Relaxed structures from a DFT study of Ge on Zn's site in ZnSe (F-43m)

They can include metastable forms and reference structures, such as a clean host or a free molecule. Learned potentials proposed many of the starting structures, and made any amorphous part.

A periodic cell (GeSe27Zn26, charge +2), relaxed in r2SCAN:
54
Lattice="-8.4998 0 8.4998 0 8.4998 8.4998 -8.4998 8.4998 0" pbc="T T T"
Zn -2.886 2.89 0.072
Zn -5.63 5.632 0.075
Zn -5.658 2.835 2.84
Zn -2.839 5.659 2.841
Zn -2.872 0.075 2.874
Zn -0.073 2.887 2.884
Zn -8.42 5.628 2.875
Zn -5.623 8.432 2.877
Se -4.248 4.239 4.252
Se -7.08 7.082 4.269
Se -9.905 9.905 4.267
Zn -5.624 0.08 5.623
Zn -8.432 2.883 5.619
Zn -0.075 5.63 5.628
Zn -2.881 8.434 5.619
Zn -2.837 2.837 5.662
Zn -11.325 5.69 5.672
Zn -5.658 5.658 5.663
Zn -8.498 8.5 5.694
Zn -5.684 11.332 5.68
Se -7.089 4.257 7.089
Se -9.918 7.079 7.084
Se -4.262 7.083 7.085
Se -12.732 9.907 7.093
Se -7.081 9.912 7.083
Se -9.912 12.728 7.09
Zn -5.619 2.884 8.428
Zn -2.87 5.632 8.429
Ge -8.498 0.014 8.496
Zn -8.499 5.699 8.498
Zn -11.308 8.501 8.502
Zn -5.692 8.501 8.498
Zn -8.499 11.311 8.5
Se -9.909 4.259 9.91
Se -12.733 7.081 9.918
Se -7.082 7.079 9.918
Se -15.607 9.88 9.897
Se -9.917 9.914 9.918
Se -4.261 9.905 9.908
Se -7.083 12.725 9.916
Se -12.745 12.751 9.924
Se -9.869 15.611 9.879
Zn -5.673 5.689 11.324
Zn -8.502 8.503 11.306
Zn -11.321 11.331 11.316
Se -9.915 7.084 12.735
Se -12.751 9.929 12.749
Se -7.092 9.908 12.735
Se -9.924 12.752 12.744
Se -15.573 12.755 12.754
Se -12.749 15.58 12.751
Se -9.895 9.882 15.607
Se -12.756 12.756 15.574
Se -15.621 15.608 15.623

A periodic cell (GeSe27Zn26), relaxed in r2SCAN:
54
Lattice="-8.4998 0 8.4998 0 8.4998 8.4998 -8.4998 8.4998 0" pbc="T T T"
Zn -2.813 2.819 0.018
Zn -0.02 2.843 2.833
Zn -5.679 2.886 2.807
Zn -2.913 0.046 2.905
Se -4.247 4.268 4.241
Se -7.094 7.087 4.237
Se -9.924 9.93 4.259
Zn -5.578 0.051 5.572
Zn -8.466 2.826 5.668
Zn -2.817 2.88 5.67
Zn -5.666 5.691 5.653
Zn -8.503 8.512 5.662
Se -7.074 4.26 7.074
Se -9.913 7.079 7.073
Se -4.248 7.082 7.087
Se -12.727 9.932 7.065
Se -7.084 9.918 7.082
Se -9.899 12.789 7.084
Zn -5.649 2.853 8.468
Zn -2.881 5.639 8.512
Zn -8.497 5.677 8.494
Zn -11.325 8.511 8.484
Zn -5.668 8.51 8.499
Zn -8.497 11.352 8.491
Ge -8.441 16.764 8.532
Se -9.912 4.256 9.912
Se -12.748 7.086 9.892
Se -7.074 7.076 9.913
Se -9.906 9.918 9.905
Se -4.266 9.931 9.919
Se -15.538 9.989 9.941
Se -12.761 12.709 9.924
Se -7.093 12.796 9.89
Se -10.138 15.475 10.11
Zn -11.335 5.688 11.322
Zn -5.669 5.652 11.32
Zn -14.162 8.504 11.322
Zn -8.489 8.509 11.319
Zn -11.328 11.319 11.336
Zn -8.53 14.149 11.365
Se -9.898 7.08 12.736
Se -7.066 9.932 12.719
Se -15.565 12.699 12.721
Se -12.739 15.534 12.743
Se -12.729 9.879 12.753
Se -9.907 12.701 12.773
Zn -8.47 5.638 14.101
Zn -11.309 8.488 14.176
Zn -14.149 11.312 14.155
Zn -11.317 14.146 14.166
Se -15.363 15.466 15.343
Se -9.896 9.921 15.587
Se -12.706 12.691 15.574
Zn -14.111 14.141 16.954

A periodic cell (GeSe27Zn26, charge +1, atomic moments summing to 0.7 μB), relaxed in r2SCAN:
54
Lattice="-8.4998 0 8.4998 0 8.4998 8.4998 -8.4998 8.4998 0" pbc="T T T"
Zn -2.867 2.871 0.049
Zn -5.633 5.639 0.026
Zn -5.666 2.848 2.833
Zn -2.843 5.672 2.841
Zn -2.88 0.042 2.88
Zn -0.047 2.874 2.869
Zn -8.473 5.638 2.866
Zn -5.643 8.47 2.857
Se -4.248 4.247 4.251
Se -7.087 7.083 4.257
Se -9.917 9.914 4.262
Zn -5.619 0.042 5.619
Zn -8.451 2.869 5.634
Zn -0.029 5.637 5.631
Zn -2.857 8.465 5.643
Zn -2.833 2.846 5.667
Zn -11.325 5.677 5.674
Zn -5.659 5.672 5.657
Zn -8.501 8.505 5.679
Zn -5.674 11.328 5.674
Se -7.08 4.264 7.083
Se -9.915 7.081 7.084
Se -4.257 7.082 7.088
Se -12.737 9.914 7.083
Se -7.084 9.914 7.085
Se -9.912 12.746 7.088
Zn -5.63 2.874 8.453
Zn -2.869 5.636 8.471
Zn -8.5 5.685 8.5
Zn -11.321 8.505 8.498
Zn -5.679 8.505 8.5
Zn -8.5 11.328 8.499
Ge -8.493 16.967 8.507
Se -9.917 4.264 9.919
Se -12.744 7.084 9.913
Se -7.082 7.082 9.916
Se -9.915 9.914 9.915
Se -4.261 9.914 9.919
Se -12.752 12.742 9.929
Se -7.086 12.747 9.913
Se -15.542 9.978 9.957
Se -9.998 15.528 9.993
Zn -5.675 5.677 11.325
Zn -8.499 8.505 11.319
Zn -11.325 11.328 11.326
Se -9.912 7.083 12.742
Se -7.081 9.914 12.738
Se -15.57 12.742 12.747
Se -12.747 9.918 12.752
Se -9.925 12.74 12.755
Se -12.748 15.562 12.75
Se -15.506 15.529 15.502
Se -9.95 9.965 15.551
Se -12.744 12.741 15.574

A periodic cell (GeSe64Zn63, charge +2), relaxed in r2SCAN:
128
Lattice="-11.333 0 11.333 0 11.333 11.333 -11.333 11.333 0" pbc="T T T"
Zn -5.668 5.669 0.009
Zn -2.89 2.891 0.079
Zn -8.449 8.45 0.078
Zn -5.685 2.85 2.849
Zn -2.885 0.08 2.885
Zn -0.079 2.89 2.889
Zn -8.482 5.648 2.85
Zn -2.851 5.686 2.85
Zn -11.252 8.449 2.886
Zn -5.649 8.483 2.851
Zn -8.447 11.26 2.886
Se -4.25 4.248 4.251
Se -7.081 7.078 4.253
Se -9.914 9.916 4.274
Se -12.746 12.747 4.274
Zn -8.483 2.85 5.647
Zn -2.851 8.483 5.648
Zn -5.667 0.01 5.667
Zn -2.849 2.85 5.686
Zn -11.323 5.668 5.666
Zn -5.666 5.664 5.667
Zn -0.01 5.669 5.667
Zn -14.162 8.507 5.679
Zn -8.481 8.483 5.685
Zn -11.331 11.333 5.707
Zn -5.667 11.324 5.666
Zn -8.504 14.166 5.682
Se -7.082 4.247 7.083
Se -9.919 7.083 7.085
Se -4.251 7.079 7.082
Se -12.751 9.913 7.09
Se -7.084 9.918 7.086
Se -15.58 12.745 7.086
Se -9.913 12.751 7.09
Se -12.746 15.579 7.086
Zn -8.448 0.083 8.447
Zn -11.257 2.888 8.445
Zn -0.08 8.449 8.448
Zn -2.888 11.259 8.445
Zn -5.647 2.85 8.484
Zn -2.85 5.649 8.484
Zn -14.164 5.685 8.502
Zn -8.483 5.686 8.483
Zn -16.988 8.507 8.504
Zn -11.328 8.506 8.505
Zn -5.684 8.483 8.483
Zn -14.161 11.339 8.505
Zn -8.505 11.329 8.505
Zn -11.338 14.162 8.506
Zn -5.684 14.166 8.503
Zn -8.506 16.99 8.504
Se -9.918 4.271 9.917
Se -12.752 7.089 9.914
Se -7.084 7.083 9.92
Se -15.577 9.913 9.915
Se -9.916 9.916 9.917
Se -4.272 9.916 9.916
Se -18.393 12.748 9.919
Se -12.749 12.748 9.917
Se -7.09 12.751 9.913
Se -15.58 15.579 9.921
Se -9.914 15.576 9.914
Se -12.749 18.392 9.918
Ge -11.332 0.009 11.331
Zn -8.446 2.889 11.254
Zn -11.333 5.708 11.332
Zn -5.666 5.668 11.324
Zn -14.162 8.507 11.338
Zn -8.505 8.507 11.328
Zn -2.884 8.451 11.256
Zn -16.961 11.334 11.335
Zn -11.333 11.334 11.333
Zn -5.706 11.334 11.331
Zn -14.161 14.162 11.328
Zn -8.506 14.162 11.338
Zn -11.333 16.961 11.333
Se -12.749 4.271 12.748
Se -15.581 7.084 12.747
Se -12.749 9.916 12.749
Se -21.272 12.721 12.73
Se -9.917 12.748 12.749
Se -4.272 12.747 12.747
Se -7.085 15.579 12.746
Se -9.916 18.391 12.75
Se -12.715 21.274 12.719
Se -9.915 7.089 12.752
Se -18.394 9.916 12.752
Se -7.089 9.913 12.751
Se -15.577 12.751 12.753
Se -18.425 15.574 12.756
Se -12.752 15.575 12.752
Se -15.573 18.425 12.754
Zn -8.503 5.685 14.162
Zn -11.339 8.507 14.161
Zn -5.679 8.507 14.162
Zn -14.162 11.329 14.161
Zn -8.505 11.339 14.161
Zn -16.985 14.166 14.162
Zn -11.329 14.162 14.161
Zn -14.162 16.989 14.161
Se -12.747 7.084 15.581
Se -15.582 9.918 15.581
Se -9.915 9.914 15.577
Se -7.085 12.745 15.581
Se -18.424 12.757 15.576
Se -12.753 12.751 15.576
Se -21.242 15.575 15.575
Se -15.583 15.585 15.583
Se -9.92 15.579 15.581
Se -18.416 18.417 15.584
Se -12.754 18.424 15.574
Se -15.573 21.245 15.573
Zn -8.505 8.507 16.987
Zn -11.335 11.334 16.959
Zn -14.163 14.166 16.983
Zn -17 17.004 16.999
Se -12.751 9.916 18.393
Se -9.92 12.748 18.393
Se -15.576 12.757 18.423
Se -18.417 15.586 18.416
Se -12.757 15.574 18.424
Se -21.245 18.425 18.425
Se -15.584 18.417 18.415
Se -18.427 21.245 18.427
Se -15.576 15.575 21.242
Se -18.426 18.425 21.245
Se -12.73 12.723 21.271
Se -21.28 21.272 21.281

A periodic cell (GeSe64Zn63), relaxed in r2SCAN:
128
Lattice="-11.333 0 11.333 0 11.333 11.333 -11.333 11.333 0" pbc="T T T"
Zn -2.84 2.83 0.025
Zn -5.684 2.845 2.837
Zn -8.512 5.69 2.822
Zn -2.841 5.67 2.836
Zn -8.487 11.329 2.845
Zn -2.923 0.014 2.917
Zn -0.023 2.854 2.86
Se -7.088 7.091 4.245
Se -9.931 9.913 4.242
Se -4.258 4.252 4.252
Se -12.766 12.75 4.261
Zn -8.495 2.845 5.65
Zn -2.843 2.843 5.677
Zn -0.01 5.642 5.652
Zn -5.67 5.68 5.664
Zn -8.508 8.506 5.662
Zn -11.343 11.33 5.667
Zn -5.661 11.32 5.672
Zn -8.501 14.151 5.665
Se -7.081 4.253 7.077
Se -9.917 7.078 7.08
Se -4.252 7.089 7.082
Se -12.754 9.904 7.081
Se -7.09 9.912 7.084
Se -15.585 12.746 7.082
Se -9.925 12.742 7.084
Se -12.758 15.584 7.09
Zn -8.415 0.015 8.411
Zn -11.307 2.832 8.492
Zn -5.656 2.844 8.491
Zn -8.497 5.672 8.493
Zn -2.83 5.684 8.503
Zn -11.335 8.495 8.498
Zn -5.672 8.503 8.5
Zn -14.171 11.326 8.496
Zn -8.505 11.332 8.501
Zn -2.833 11.313 8.499
Zn -5.66 14.147 8.504
Zn -11.339 14.165 8.501
Zn -8.495 16.972 8.496
Se -9.912 4.252 9.913
Se -12.75 7.073 9.916
Se -7.083 7.076 9.914
Se -15.586 9.903 9.912
Se -9.917 9.907 9.916
Se -4.255 9.909 9.924
Se -12.752 12.738 9.915
Se -7.087 12.741 9.922
Se -18.405 12.75 9.901
Se -15.576 15.585 9.91
Se -9.925 15.577 9.922
Se -12.748 18.435 9.918
Zn -8.472 2.857 11.31
Zn -5.68 5.645 11.324
Zn -11.333 5.666 11.334
Zn -14.168 8.494 11.332
Zn -8.5 8.494 11.333
Zn -2.896 8.45 11.348
Zn -16.999 11.33 11.324
Zn -11.334 11.327 11.333
Zn -5.673 11.329 11.34
Zn -14.166 14.165 11.328
Zn -8.505 14.164 11.335
Zn -11.336 17.01 11.331
Zn -5.647 16.968 11.339
Ge -11.296 22.509 11.366
Se -15.587 7.077 12.749
Se -18.424 9.911 12.736
Se -12.751 9.906 12.75
Se -15.582 12.742 12.742
Se -12.745 15.578 12.743
Se -9.926 18.441 12.739
Se -12.753 4.251 12.754
Se -9.916 7.074 12.751
Se -7.082 9.902 12.754
Se -9.916 12.737 12.751
Se -4.268 12.748 12.764
Se -21.179 12.847 12.819
Se -18.407 15.573 12.751
Se -7.096 15.586 12.753
Se -15.618 18.361 12.761
Se -12.962 21.107 12.94
Zn -17.004 8.504 14.158
Zn -11.334 8.493 14.167
Zn -14.166 11.332 14.162
Zn -8.498 11.325 14.169
Zn -17 14.152 14.166
Zn -11.331 14.164 14.162
Zn -19.839 16.981 14.161
Zn -14.17 16.975 14.171
Zn -17.008 19.809 14.169
Zn -11.365 19.791 14.215
Se -12.753 7.074 15.584
Se -15.582 9.911 15.577
Se -9.912 9.901 15.585
Se -18.404 12.732 15.594
Se -12.744 12.741 15.58
Se -7.083 12.746 15.584
Se -21.249 15.571 15.591
Se -15.582 15.554 15.589
Se -9.913 15.586 15.571
Se -18.42 18.382 15.579
Se -12.759 18.361 15.619
Se -15.623 21.214 15.625
Zn -14.166 8.501 16.995
Zn -11.327 11.328 16.994
Zn -14.162 14.148 17.006
Zn -16.998 16.977 17.001
Zn -11.326 16.97 17.018
Zn -19.83 19.808 16.993
Zn -14.169 19.807 17.009
Zn -17 22.663 16.999
Se -12.742 9.907 18.412
Se -15.579 12.727 18.42
Se -9.902 12.748 18.399
Se -18.41 15.552 18.417
Se -12.743 15.557 18.423
Se -21.238 18.358 18.381
Se -15.574 18.378 18.425
Se -18.374 21.214 18.376
Zn -14.158 16.974 19.841
Zn -22.651 19.782 19.769
Zn -16.991 19.806 19.83
Se -21.055 21.103 21.035
Se -12.776 12.784 21.222
Se -18.379 18.358 21.239
Se -15.575 15.555 21.255
Zn -19.783 19.788 22.634

A periodic cell (GeSe64Zn63, charge +1, atomic moments summing to 0.7 μB), relaxed in r2SCAN:
128
Lattice="-11.333 0 11.333 0 11.333 11.333 -11.333 11.333 0" pbc="T T T"
Zn -2.876 2.876 0.042
Zn -5.667 5.666 0.01
Zn -8.459 8.459 0.031
Zn -5.677 2.845 2.842
Zn -8.494 5.663 2.839
Zn -2.843 5.68 2.842
Zn -5.661 8.496 2.839
Zn -2.884 0.038 2.883
Zn -0.041 2.878 2.877
Zn -11.303 8.459 2.875
Zn -8.465 11.298 2.869
Se -7.084 7.084 4.249
Se -4.252 4.251 4.251
Se -9.92 9.916 4.258
Se -12.751 12.749 4.261
Zn -5.667 0.009 5.667
Zn -8.491 2.845 5.656
Zn -2.843 2.845 5.676
Zn -11.324 5.666 5.667
Zn -5.667 5.671 5.666
Zn -0.01 5.667 5.666
Zn -14.166 8.501 5.676
Zn -8.494 8.495 5.673
Zn -2.841 8.495 5.659
Zn -11.335 11.335 5.686
Zn -5.667 11.322 5.667
Zn -8.502 14.165 5.675
Se -7.082 4.251 7.082
Se -9.917 7.085 7.084
Se -4.25 7.083 7.084
Se -12.752 9.914 7.086
Se -7.086 9.915 7.085
Se -9.917 12.749 7.086
Se -15.582 12.75 7.084
Se -12.751 15.582 7.086
Zn -8.45 0.039 8.45
Zn -5.657 2.845 8.491
Zn -11.291 2.876 8.458
Zn -14.165 5.674 8.501
Zn -8.491 5.68 8.49
Zn -2.84 5.663 8.493
Zn -16.991 8.501 8.501
Zn -11.332 8.504 8.502
Zn -5.675 8.495 8.493
Zn -0.033 8.458 8.457
Zn -14.165 11.338 8.501
Zn -8.503 11.333 8.502
Zn -2.87 11.295 8.464
Zn -11.337 14.166 8.502
Zn -5.674 14.164 8.502
Zn -8.501 16.99 8.501
Se -9.916 4.262 9.917
Se -12.752 7.084 9.915
Se -7.084 7.084 9.917
Se -15.581 9.914 9.915
Se -9.916 9.915 9.917
Se -4.259 9.916 9.92
Se -18.405 12.749 9.915
Se -12.75 12.748 9.917
Se -7.086 12.749 9.917
Se -15.581 15.582 9.915
Se -9.917 15.579 9.916
Se -12.749 18.409 9.918
Zn -8.456 2.878 11.292
Zn -11.333 5.69 11.333
Zn -5.667 5.666 11.324
Zn -14.165 8.504 11.335
Zn -8.502 8.504 11.331
Zn -2.877 8.457 11.301
Zn -16.981 11.335 11.332
Zn -11.334 11.335 11.333
Zn -5.687 11.334 11.335
Zn -14.164 14.166 11.33
Zn -8.503 14.166 11.336
Zn -11.334 16.984 11.333
Ge -11.331 22.652 11.335
Se -15.583 7.085 12.75
Se -18.409 9.917 12.746
Se -12.75 9.915 12.75
Se -15.581 12.749 12.75
Se -9.916 12.748 12.75
Se -9.919 18.41 12.748
Se -12.75 4.261 12.75
Se -9.915 7.084 12.752
Se -7.086 9.914 12.752
Se -4.262 12.748 12.751
Se -21.205 12.803 12.794
Se -18.411 15.586 12.755
Se -12.75 15.579 12.75
Se -7.086 15.582 12.751
Se -15.59 18.406 12.756
Se -12.816 21.194 12.813
Zn -8.501 5.674 14.165
Zn -11.335 8.504 14.164
Zn -5.676 8.501 14.166
Zn -14.164 11.333 14.163
Zn -8.502 11.338 14.165
Zn -16.992 14.165 14.165
Zn -11.331 14.166 14.163
Zn -14.165 16.99 14.165
Se -12.75 7.084 15.583
Se -15.581 9.915 15.581
Se -9.914 9.914 15.581
Se -18.412 12.75 15.587
Se -12.75 12.749 15.58
Se -7.084 12.75 15.582
Se -21.245 15.586 15.589
Se -15.583 15.579 15.584
Se -9.916 15.582 15.581
Se -18.415 18.412 15.584
Se -12.755 18.406 15.591
Se -15.592 21.239 15.593
Zn -8.501 8.501 16.991
Zn -11.332 11.334 16.979
Zn -14.165 14.164 16.992
Zn -17 16.998 17
Se -12.747 9.916 18.407
Se -15.586 12.749 18.413
Se -9.915 12.749 18.404
Se -18.416 15.579 18.417
Se -12.753 15.585 18.412
Se -21.244 18.406 18.41
Se -15.583 18.412 18.416
Se -18.407 21.24 18.407
Se -12.791 12.797 21.209
Se -15.588 15.585 21.246
Se -18.409 18.406 21.244
Se -21.186 21.195 21.184

A periodic cell (GeSe27Zn26), relaxed in r2SCAN:
54
Lattice="-8.4998 0 8.4998 0 8.4998 8.4998 -8.4998 8.4998 0" pbc="T T T"
Zn -5.664 5.618 0.048
Zn -2.888 2.843 0.075
Zn -0.077 2.847 2.894
Zn -2.868 5.661 2.86
Zn -5.667 8.455 2.869
Se -4.275 4.232 4.272
Se -7.108 7.056 4.258
Se -9.954 9.888 4.273
Zn -0.056 5.614 5.661
Zn -5.685 5.673 5.679
Zn -8.505 8.499 5.667
Zn -2.867 8.45 5.668
Zn -11.345 11.331 5.687
Zn -5.674 11.317 5.677
Se -7.103 4.241 7.104
Se -9.927 7.069 7.09
Se -4.26 7.053 7.107
Se -12.761 9.896 7.1
Se -7.092 9.901 7.093
Se -9.946 12.736 7.114
Ge -7.585 0.894 7.597
Zn -8.516 5.673 8.514
Zn -11.335 8.495 8.506
Zn -5.668 8.498 8.504
Zn -8.505 11.335 8.504
Zn -14.121 11.395 8.572
Zn -11.262 14.252 8.583
Se -9.811 15.698 9.808
Se -9.939 4.253 9.941
Se -12.76 7.068 9.923
Se -7.089 7.067 9.927
Se -9.926 9.904 9.926
Se -7.114 12.739 9.944
Se -12.713 12.78 9.939
Se -15.58 9.948 10.016
Se -4.272 9.889 9.954
Zn -8.51 8.491 11.331
Zn -11.339 11.327 11.34
Zn -5.692 11.332 11.34
Zn -14.18 14.157 11.341
Zn -8.587 14.252 11.259
Zn -11.261 16.928 11.257
Se -9.934 12.778 12.716
Se -12.708 15.551 12.71
Se -9.926 7.064 12.756
Se -12.748 9.899 12.756
Se -7.102 9.894 12.758
Se -15.594 12.726 12.759
Zn -8.575 11.385 14.125
Zn -14.103 16.939 14.096
Zn -11.34 14.156 14.177
Se -15.535 15.468 15.53
Se -10.005 9.931 15.592
Se -12.752 12.726 15.597

A periodic cell (GeSe27Zn26, charge +2), relaxed in HSE06:
54
Lattice="-8.4998 0 8.4998 0 8.4998 8.4998 -8.4998 8.4998 0" pbc="T T T"
Zn -2.886 2.89 0.072
Zn -5.63 5.632 0.075
Zn -5.658 2.835 2.84
Zn -2.839 5.659 2.841
Zn -2.872 0.075 2.874
Zn -0.073 2.887 2.884
Zn -8.42 5.628 2.875
Zn -5.623 8.432 2.877
Se -4.248 4.239 4.252
Se -7.08 7.082 4.269
Se -9.905 9.905 4.267
Zn -5.624 0.08 5.623
Zn -8.432 2.883 5.619
Zn -0.075 5.63 5.628
Zn -2.881 8.434 5.619
Zn -2.837 2.837 5.662
Zn -11.325 5.69 5.672
Zn -5.658 5.658 5.663
Zn -8.498 8.5 5.694
Zn -5.684 11.332 5.68
Se -7.089 4.257 7.089
Se -9.918 7.079 7.084
Se -4.262 7.083 7.085
Se -12.732 9.907 7.093
Se -7.081 9.912 7.083
Se -9.912 12.728 7.09
Zn -5.619 2.884 8.428
Zn -2.87 5.632 8.429
Ge -8.498 0.014 8.496
Zn -8.499 5.699 8.498
Zn -11.308 8.501 8.502
Zn -5.692 8.501 8.498
Zn -8.499 11.311 8.5
Se -9.909 4.259 9.91
Se -12.733 7.081 9.918
Se -7.082 7.079 9.918
Se -15.607 9.88 9.897
Se -9.917 9.914 9.918
Se -4.261 9.905 9.908
Se -7.083 12.725 9.916
Se -12.745 12.751 9.924
Se -9.869 15.611 9.879
Zn -5.673 5.689 11.324
Zn -8.502 8.503 11.306
Zn -11.321 11.331 11.316
Se -9.915 7.084 12.735
Se -12.751 9.929 12.749
Se -7.092 9.908 12.735
Se -9.924 12.752 12.744
Se -15.573 12.755 12.754
Se -12.749 15.58 12.751
Se -9.895 9.882 15.607
Se -12.756 12.756 15.574
Se -15.621 15.608 15.623

A periodic cell (GeSe27Zn26, charge +1, net moment 1 μB), relaxed in HSE06:
54
Lattice="-8.4998 0 8.4998 0 8.4998 8.4998 -8.4998 8.4998 0" pbc="T T T"
Zn -2.861 2.866 0.045
Zn -5.635 5.642 0.024
Zn -5.668 2.849 2.832
Zn -2.84 5.675 2.837
Zn -2.878 0.043 2.877
Zn -0.044 2.87 2.864
Zn -8.475 5.642 2.865
Zn -5.647 8.473 2.853
Se -4.249 4.251 4.25
Se -7.086 7.086 4.253
Se -9.915 9.914 4.261
Zn -5.622 0.043 5.622
Zn -8.454 2.865 5.64
Zn -0.028 5.64 5.632
Zn -2.851 8.468 5.648
Zn -2.833 2.848 5.667
Zn -11.323 5.674 5.675
Zn -5.662 5.674 5.66
Zn -8.5 8.505 5.678
Zn -5.672 11.327 5.673
Se -7.083 4.26 7.085
Se -9.916 7.083 7.085
Se -4.254 7.084 7.087
Se -12.739 9.914 7.084
Se -7.084 9.914 7.085
Se -9.911 12.75 7.089
Zn -5.635 2.87 8.456
Zn -2.868 5.64 8.472
Zn -8.5 5.686 8.499
Zn -11.322 8.506 8.499
Zn -5.679 8.505 8.5
Zn -8.5 11.329 8.499
Ge -8.493 16.971 8.506
Se -9.915 4.261 9.916
Se -12.747 7.085 9.912
Se -7.083 7.083 9.917
Se -9.914 9.914 9.915
Se -4.26 9.914 9.917
Se -15.565 9.953 9.933
Se -12.751 12.739 9.926
Se -7.088 12.752 9.911
Se -9.977 15.548 9.973
Zn -5.676 5.675 11.324
Zn -8.5 8.506 11.32
Zn -11.326 11.326 11.328
Se -9.912 7.084 12.745
Se -7.082 9.914 12.739
Se -15.574 12.74 12.748
Se -12.747 9.911 12.753
Se -9.92 12.738 12.755
Se -12.748 15.563 12.751
Se -15.526 15.548 15.523
Se -9.924 9.938 15.576
Se -12.744 12.738 15.578

A periodic cell (GeSe27Zn26), relaxed in HSE06:
54
Lattice="-8.4998 0 8.4998 0 8.4998 8.4998 -8.4998 8.4998 0" pbc="T T T"
Zn -2.813 2.819 0.018
Zn -0.02 2.843 2.833
Zn -5.679 2.886 2.807
Zn -2.913 0.046 2.905
Se -4.247 4.268 4.241
Se -7.094 7.087 4.237
Se -9.924 9.93 4.259
Zn -5.578 0.051 5.572
Zn -8.466 2.826 5.668
Zn -2.817 2.88 5.67
Zn -5.666 5.691 5.653
Zn -8.503 8.512 5.662
Se -7.074 4.26 7.074
Se -9.913 7.079 7.073
Se -4.248 7.082 7.087
Se -12.727 9.932 7.065
Se -7.084 9.918 7.082
Se -9.899 12.789 7.084
Zn -5.649 2.853 8.468
Zn -2.881 5.639 8.512
Zn -8.497 5.677 8.494
Zn -11.325 8.511 8.484
Zn -5.668 8.51 8.499
Zn -8.497 11.352 8.491
Ge -8.441 16.764 8.532
Se -9.912 4.256 9.912
Se -12.748 7.086 9.892
Se -7.074 7.076 9.913
Se -9.906 9.918 9.905
Se -4.266 9.931 9.919
Se -15.538 9.989 9.941
Se -12.761 12.709 9.924
Se -7.093 12.796 9.89
Se -10.138 15.475 10.11
Zn -11.335 5.688 11.322
Zn -5.669 5.652 11.32
Zn -14.162 8.504 11.322
Zn -8.489 8.509 11.319
Zn -11.328 11.319 11.336
Zn -8.53 14.149 11.365
Se -9.898 7.08 12.736
Se -7.066 9.932 12.719
Se -15.565 12.699 12.721
Se -12.739 15.534 12.743
Se -12.729 9.879 12.753
Se -9.907 12.701 12.773
Zn -8.47 5.638 14.101
Zn -11.309 8.488 14.176
Zn -14.149 11.312 14.155
Zn -11.317 14.146 14.166
Se -15.363 15.466 15.343
Se -9.896 9.921 15.587
Se -12.706 12.691 15.574
Zn -14.111 14.141 16.954

A periodic cell (GeSe27Zn26, charge +2), relaxed in DD-RSH-CAM:
54
Lattice="-8.4998 0 8.4998 0 8.4998 8.4998 -8.4998 8.4998 0" pbc="T T T"
Ge -0.004 0.002 0.003
Zn -2.882 2.885 0.068
Zn -5.632 5.635 0.073
Zn -5.659 2.834 2.841
Zn -2.84 5.658 2.84
Zn -2.872 0.077 2.875
Zn -0.068 2.882 2.88
Zn -8.422 5.63 2.87
Zn -5.627 8.433 2.874
Se -4.247 4.239 4.252
Se -7.083 7.084 4.272
Se -9.903 9.907 4.27
Zn -5.622 0.075 5.622
Zn -8.434 2.884 5.617
Zn -0.073 5.635 5.632
Zn -2.877 8.434 5.624
Zn -2.839 2.834 5.664
Zn -11.322 5.69 5.678
Zn -5.657 5.655 5.662
Zn -8.496 8.5 5.695
Zn -5.685 11.327 5.682
Se -7.092 4.261 7.092
Se -9.912 7.083 7.086
Se -4.266 7.086 7.088
Se -12.733 9.904 7.097
Se -7.084 9.912 7.086
Se -9.908 12.724 7.089
Zn -5.618 2.885 8.432
Zn -2.866 5.632 8.426
Zn -8.5 5.697 8.5
Zn -11.305 8.499 8.502
Zn -5.694 8.502 8.497
Zn -8.499 11.308 8.501
Se -9.908 4.261 9.909
Se -12.731 7.087 9.915
Se -7.084 7.083 9.913
Se -15.622 9.868 9.872
Se -9.914 9.911 9.915
Se -4.265 9.906 9.906
Se -7.085 12.723 9.912
Se -12.742 12.759 9.929
Se -9.868 15.622 9.874
Zn -5.68 5.689 11.321
Zn -8.501 8.5 11.304
Zn -11.317 11.327 11.314
Se -9.913 7.087 12.732
Se -12.75 9.931 12.749
Se -7.095 9.905 12.734
Se -9.93 12.758 12.743
Se -12.746 15.573 12.746
Se -15.573 12.756 12.756
Se -9.873 9.871 15.624
Se -12.757 12.756 15.571
Se -15.629 15.631 15.633

A periodic cell (GeSe27Zn26, charge +1, net moment 1 μB), relaxed in DD-RSH-CAM:
54
Lattice="-8.4998 0 8.4998 0 8.4998 8.4998 -8.4998 8.4998 0" pbc="T T T"
Zn -2.862 2.867 0.048
Zn -5.632 5.64 0.023
Zn -5.668 2.851 2.831
Zn -2.842 5.675 2.839
Zn -2.885 0.046 2.884
Zn -0.047 2.872 2.866
Zn -8.476 5.64 2.867
Zn -5.647 8.472 2.853
Se -4.249 4.25 4.25
Se -7.089 7.087 4.255
Se -9.916 9.915 4.264
Zn -5.615 0.046 5.614
Zn -8.451 2.866 5.638
Zn -0.028 5.637 5.629
Zn -2.851 8.466 5.648
Zn -2.832 2.849 5.667
Zn -11.323 5.674 5.676
Zn -5.661 5.674 5.658
Zn -8.501 8.505 5.68
Zn -5.673 11.325 5.674
Se -7.083 4.266 7.084
Se -9.915 7.083 7.084
Se -4.257 7.085 7.089
Se -12.736 9.915 7.083
Se -7.085 9.915 7.086
Se -9.91 12.75 7.09
Zn -5.632 2.873 8.453
Zn -2.872 5.636 8.472
Zn -8.5 5.687 8.499
Zn -11.32 8.505 8.498
Zn -5.68 8.505 8.501
Zn -8.5 11.328 8.499
Ge -8.49 16.952 8.509
Se -9.915 4.266 9.917
Se -12.745 7.087 9.911
Se -7.083 7.083 9.916
Se -9.914 9.914 9.914
Se -4.264 9.916 9.918
Se -15.572 9.954 9.926
Se -12.753 12.739 9.931
Se -7.089 12.752 9.91
Se -9.988 15.549 9.981
Zn -5.676 5.675 11.323
Zn -8.499 8.505 11.319
Zn -11.325 11.325 11.327
Se -9.911 7.086 12.743
Se -7.082 9.915 12.736
Se -15.57 12.74 12.747
Se -12.746 9.914 12.753
Se -9.924 12.737 12.757
Se -12.748 15.556 12.751
Se -15.517 15.55 15.512
Se -9.915 9.935 15.585
Se -12.742 12.738 15.574
